Crystal record: Ba2Cd4Si3GeO14 (Pm)

This crystal was modelled from BaZn2Si2O7 (Cmc21) by replacing 25% of the Si by Ge in an ordered pattern, then replacing Zn by Cd.

Method
Structure relaxed by r2SCAN in the program VASP. Also run on that structure: the hybrid HSE06 (VASP). Relaxed separately: PBEsol (Quantum ESPRESSO).

Computing times, on virtual CPUs of a shared Intel Xeon server
Method | k-points | One run
r2SCAN (VASP) | 3×3×3 | not given
PBEsol (Quantum ESPRESSO) | 3×3×3 | 3.1 min on 8 CPUs
HSE06 (VASP) | 2×2×2 | not given
One run is the wall time to compute the 24-atom cell from scratch, at fixed geometry with those k-points, plus any analysis of its bands, orbitals and charges, which differs between methods.

Structure
The crystal is monoclinic, Pm (No. 6), with a = 8.004 Å, b = 6.930 Å, c = 8.033 Å, β = 119.7°. Its sites are O 1a (0.987, 0, 0.393), 1b (0.003, 1/2, 0.614), 2c (0.246, 0.217, 0.320), 2c (0.754, 0.301, 0.673), 2c (0.754, 0.199, 0.079), 2c (0.246, 0.301, 0.921), 1a (0.363, 0, 0.667), 1b (0.652, 1/2, 0.349), 1a (0.628, 0, 0.282), 1b (0.361, 1/2, 0.709); Ge 1a (0.222, 0, 0.415); Si 1b (0.781, 1/2, 0.584), 1a (0.773, 0, 0.193), 1b (0.223, 1/2, 0.806); Cd 2c (0.453, 0.257, 0.222), 2c (0.552, 0.252, 0.776); Ba 1b (0.992, 1/2, 0.269), 1a (0.005, 0, 0.738).

Properties
Property | Method and value
Band gap (eV) | r2SCAN gives 2.96, HSE06 gives 4.11, PBEsol gives 2.43
Formation energy (eV/atom) | r2SCAN gives −2.403, PBEsol gives −2.214
Volume per atom (Å³) | r2SCAN gives 16.12, PBEsol gives 16.03
Harmonic-mean electron mass (m_e) | r2SCAN gives 0.432, PBEsol gives 0.415

In r2SCAN the gap is indirect; the valence edge is mainly O p; the conduction edge is mainly Cd s and O s.

Stability
At 0 K, the machine-learned potential MACE-MPA-0 finds no imaginary vibration in a supercell of 48 atoms.